Computed properties of La2Au6In (Fm-3m)

La2Au6In was built from Sr2Au6Sn (Fm-3m) by replacing Sn by In, then replacing Sr by La.

Method
r2SCAN: meta-GGA DFT (VASP), gave the structure
HSE06: hybrid DFT (VASP), at the r2SCAN geometry
PBEsol: plane-wave DFT (GPAW), relaxed for itself
PET-MAD-S 1.6: machine-learned potential, relaxed for itself

Computing times, on virtual CPUs of a shared Intel Xeon server
Method | k-points | One run
r2SCAN (VASP) | 5×5×5 | not given
r2SCAN (GPAW) | 5×5×5 | 3.8 min on 6 CPUs
PBEsol (GPAW) | 5×5×5 | 2.4 min on 2 CPUs
MS2 (VASP) | 5×5×5 | not given
HSE06 (VASP) | 6×6×6 | not given
HSE12 (VASP) | 6×6×6 | not given
PET-MAD-S 1.6 | n/a | under 1 s on 1 CPU
One run is the wall time to compute the 9-atom cell from scratch, at fixed geometry with those k-points, plus any analysis of its bands, orbitals and charges, which differs between methods. HSE06 (VASP) takes its exact exchange from every second k-point along each axis. HSE12 (VASP) takes its exact exchange from every second k-point along each axis.

A machine-learned potential finds that this structure, once disturbed, distorts and gains at least 38 meV per atom. HSE06 tends to make a metal's bands too wide and its moments too large, so a GGA is often nearer to measurement. The density of states is a broadened average over interpolated bands, and can be 20% or more from the value at the Fermi level itself.

Structure
data_La2Au6In
_symmetry_space_group_name_H-M 'Fm-3m'
_symmetry_Int_Tables_number 225
_cell_length_a 9.441
_cell_length_b 9.441
_cell_length_c 9.441
_cell_angle_alpha 90
_cell_angle_beta 90
_cell_angle_gamma 90
loop_
_atom_site_label
_atom_site_fract_x
_atom_site_fract_y
_atom_site_fract_z
La1 0.25 0.25 0.25
In1 0 0 0
Au1 0 0 0.2857

Properties
Property | r2SCAN | HSE06 | PBEsol | PET-MAD-S 1.6
Formation energy (eV/atom) | −0.641 | n/a | −0.542 | −0.597
Volume per atom (Å³) | 23.38 | n/a | 22.76 | 23.20
Bulk modulus (GPa) | n/a | n/a | n/a | 93
Density of states at E_F (states/eV per atom) | 0.53 | 0.41 | 0.56 | n/a

It has no band gap in r2SCAN. It has none in HSE06 or HSE12 either. With 7×7×7 k-points in place of 5×5×5, r2SCAN gives a density of states at E_F of 0.44 states/eV per atom.

Stability
At 0 K, PET-MAD-S 1.6 finds a vibration that is very soft or unstable.